Relaxed structures: MgSeO4

In MgSeO4, every Mg atom was replaced by Be or Ca. Each began in the structure of MgSeO4, and the atoms and the lattice relaxed within its symmetry.

MgSeO4 (I-4), relaxed in LDA (GPAW):
{"group": "I-4", "cell": {"a": 5.331, "c": 7.418}, "sites": [["Mg", "2a", 0, 0, 0], ["O", "8g", 0.1372, 0.2843, 0.8738], ["Se", "2d", 0, 0.5, 0.75]]}

MgSeO4 (I-4), relaxed in rSCAN (GPAW):
{"group": "I-4", "cell": {"a": 5.374, "c": 7.694}, "sites": [["Mg", "2a", 0, 0, 0], ["O", "8g", 0.1275, 0.2826, 0.8701], ["Se", "2d", 0, 0.5, 0.75]]}

BeSeO4 (I-4), relaxed in HSE06 (VASP):
{"group": "I-4", "cell": {"a": 4.73, "c": 7.138}, "sites": [["Be", "2a", 0, 0, 0], ["O", "8g", 0.1434, 0.251, 0.8772], ["Se", "2d", 0, 0.5, 0.75]]}

BeSeO4 (I-4), relaxed in PBEsol (VASP):
{"group": "I-4", "cell": {"a": 4.704, "c": 7.098}, "sites": [["Be", "2a", 0, 0, 0], ["O", "8g", 0.1553, 0.2492, 0.8785], ["Se", "2d", 0, 0.5, 0.75]]}

BeSeO4 (I-4), relaxed in LDA (GPAW):
{"group": "I-4", "cell": {"a": 4.6, "c": 7.032}, "sites": [["Be", "2a", 0, 0, 0], ["O", "8g", 0.164, 0.2492, 0.8785], ["Se", "2d", 0, 0.5, 0.75]]}

BeSeO4 (I-4), relaxed in rSCAN (GPAW):
{"group": "I-4", "cell": {"a": 4.664, "c": 7.112}, "sites": [["Be", "2a", 0, 0, 0], ["O", "8g", 0.1564, 0.2511, 0.8776], ["Se", "2d", 0, 0.5, 0.75]]}

CaSeO4 (I-4), relaxed in PBEsol (VASP):
{"group": "I-4", "cell": {"a": 5.979, "c": 8.505}, "sites": [["Ca", "2a", 0, 0, 0], ["O", "8g", 0.1001, 0.2957, 0.8612], ["Se", "2d", 0, 0.5, 0.75]]}

CaSeO4 (I-4), relaxed in r2SCAN (VASP):
{"group": "I-4", "cell": {"a": 6.035, "c": 8.475}, "sites": [["Ca", "2a", 0, 0, 0], ["O", "8g", 0.0957, 0.2978, 0.861], ["Se", "2d", 0, 0.5, 0.75]]}

CaSeO4 (I-4), relaxed in LDA (GPAW):
{"group": "I-4", "cell": {"a": 5.973, "c": 8.399}, "sites": [["Ca", "2a", 0, 0, 0], ["O", "8g", 0.0924, 0.2943, 0.8619], ["Se", "2d", 0, 0.5, 0.75]]}

CaSeO4 (I-4), relaxed in rSCAN (GPAW):
{"group": "I-4", "cell": {"a": 6.059, "c": 8.53}, "sites": [["Ca", "2a", 0, 0, 0], ["O", "8g", 0.0876, 0.2961, 0.8602], ["Se", "2d", 0, 0.5, 0.75]]}
